Relaxed structures: Hf4BC3

A uniaxial stress strained Hf4BC3 along [111]. Positive strain is tensile. The atoms and the rest of the lattice relaxed, so that the only stress is the imposed one.

Hf4BC3 (Pm-3m), relaxed in LDA (GPAW):
{"group": "Pm-3m", "cell": {"a": 4.616}, "sites": [["B", "1b", 0.5, 0.5, 0.5], ["C", "3d", 0, 0, 0.5], ["Hf", "1a", 0, 0, 0], ["Hf", "3c", 0, 0.5, 0.5]]}

Hf4BC3 (Pm-3m), relaxed in MS2 (VASP):
{"group": "Pm-3m", "cell": {"a": 4.653}, "sites": [["B", "1b", 0.5, 0.5, 0.5], ["C", "3d", 0, 0, 0.5], ["Hf", "1a", 0, 0, 0], ["Hf", "3c", 0, 0.5, 0.5]]}

Hf4BC3 (Pm-3m), relaxed in BLYP (SIESTA):
{"group": "Pm-3m", "cell": {"a": 4.745}, "sites": [["B", "1b", 0.5, 0.5, 0.5], ["C", "3d", 0, 0, 0.5], ["Hf", "1a", 0, 0, 0], ["Hf", "3c", 0, 0.5, 0.5]]}

Hf4BC3 (Pm-3m), +0.8% uniaxial strain along [111], relaxed in r2SCAN (VASP):
{"group": "R-3m", "cell": {"a": 6.601, "c": 8.163}, "sites": [["B", "3b", 0, 0, 0.5], ["C", "9d", 0, 0.5, 0.5], ["Hf", "3a", 0, 0, 0], ["Hf", "9e", 0, 0.5, 0]]}

Hf4BC3 (Pm-3m), +0.8% uniaxial strain along [111], relaxed in PBEsol (Quantum ESPRESSO):
{"group": "R-3m", "cell": {"a": 6.562, "c": 8.117}, "sites": [["B", "3b", 0, 0, 0.5], ["C", "9d", 0, 0.5, 0.5], ["Hf", "3a", 0, 0, 0], ["Hf", "9e", 0, 0.5, 0]]}

Hf4BC3 (Pm-3m), +0.8% uniaxial strain along [111], relaxed in BLYP (SIESTA):
{"group": "R-3m", "cell": {"a": 6.699, "c": 8.284}, "sites": [["B", "3b", 0, 0, 0.5], ["C", "9d", 0, 0.5, 0.5], ["Hf", "3a", 0, 0, 0], ["Hf", "9e", 0, 0.5, 0]]}

Hf4BC3 (Pm-3m), +1.6% uniaxial strain along [111], relaxed in r2SCAN (VASP):
{"group": "R-3m", "cell": {"a": 6.589, "c": 8.228}, "sites": [["B", "3b", 0, 0, 0.5], ["C", "9d", 0, 0.5, 0.5], ["Hf", "3a", 0, 0, 0], ["Hf", "9e", 0, 0.5, 0]]}

Hf4BC3 (Pm-3m), +1.6% uniaxial strain along [111], relaxed in PBEsol (Quantum ESPRESSO):
{"group": "R-3m", "cell": {"a": 6.55, "c": 8.182}, "sites": [["B", "3b", 0, 0, 0.5], ["C", "9d", 0, 0.5, 0.5], ["Hf", "3a", 0, 0, 0], ["Hf", "9e", 0, 0.5, 0]]}

Hf4BC3 (Pm-3m), +1.6% uniaxial strain along [111], relaxed in BLYP (SIESTA):
{"group": "R-3m", "cell": {"a": 6.689, "c": 8.349}, "sites": [["B", "3b", 0, 0, 0.5], ["C", "9d", 0, 0.5, 0.5], ["Hf", "3a", 0, 0, 0], ["Hf", "9e", 0, 0.5, 0]]}

Hf4BC3 (Pm-3m), +2.4% uniaxial strain along [111], relaxed in r2SCAN (VASP):
{"group": "R-3m", "cell": {"a": 6.579, "c": 8.293}, "sites": [["B", "3b", 0, 0, 0.5], ["C", "9d", 0, 0.5, 0.5], ["Hf", "3a", 0, 0, 0], ["Hf", "9e", 0, 0.5, 0]]}

Hf4BC3 (Pm-3m), +2.4% uniaxial strain along [111], relaxed in PBEsol (Quantum ESPRESSO):
{"group": "R-3m", "cell": {"a": 6.539, "c": 8.246}, "sites": [["B", "3b", 0, 0, 0.5], ["C", "9d", 0, 0.5, 0.5], ["Hf", "3a", 0, 0, 0], ["Hf", "9e", 0, 0.5, 0]]}

Hf4BC3 (Pm-3m), +2.4% uniaxial strain along [111], relaxed in LDA (GPAW):
{"group": "R-3m", "cell": {"a": 6.491, "c": 8.187}, "sites": [["B", "3b", 0, 0, 0.5], ["C", "9d", 0, 0.5, 0.5], ["Hf", "3a", 0, 0, 0], ["Hf", "9e", 0, 0.5, 0]]}

Hf4BC3 (Pm-3m), +2.4% uniaxial strain along [111], relaxed in MS2 (VASP):
{"group": "R-3m", "cell": {"a": 6.545, "c": 8.253}, "sites": [["B", "3b", 0, 0, 0.5], ["C", "9d", 0, 0.5, 0.5], ["Hf", "3a", 0, 0, 0], ["Hf", "9e", 0, 0.5, 0]]}

Hf4BC3 (Pm-3m), +2.4% uniaxial strain along [111], relaxed in BLYP (SIESTA):
{"group": "R-3m", "cell": {"a": 6.678, "c": 8.415}, "sites": [["B", "3b", 0, 0, 0.5], ["C", "9d", 0, 0.5, 0.5], ["Hf", "3a", 0, 0, 0], ["Hf", "9e", 0, 0.5, 0]]}

Hf4BC3 (Pm-3m), +2.4% uniaxial strain along [111], other dimensions held, relaxed in r2SCAN (VASP):
{"group": "R-3m", "cell": {"a": 6.612, "c": 8.293}, "sites": [["B", "3b", 0, 0, 0.5], ["C", "9d", 0, 0.5, 0.5], ["Hf", "3a", 0, 0, 0], ["Hf", "9e", 0, 0.5, 0]]}

Hf4BC3 (Pm-3m), +2.4% uniaxial strain along [111], other dimensions held, relaxed in PBEsol (Quantum ESPRESSO):
{"group": "R-3m", "cell": {"a": 6.575, "c": 8.246}, "sites": [["B", "3b", 0, 0, 0.5], ["C", "9d", 0, 0.5, 0.5], ["Hf", "3a", 0, 0, 0], ["Hf", "9e", 0, 0.5, 0]]}

Hf4BC3 (Pm-3m), +2.4% uniaxial strain along [111], other dimensions held, relaxed in BLYP (SIESTA):
{"group": "R-3m", "cell": {"a": 6.71, "c": 8.415}, "sites": [["B", "3b", 0, 0, 0.5], ["C", "9d", 0, 0.5, 0.5], ["Hf", "3a", 0, 0, 0], ["Hf", "9e", 0, 0.5, 0]]}
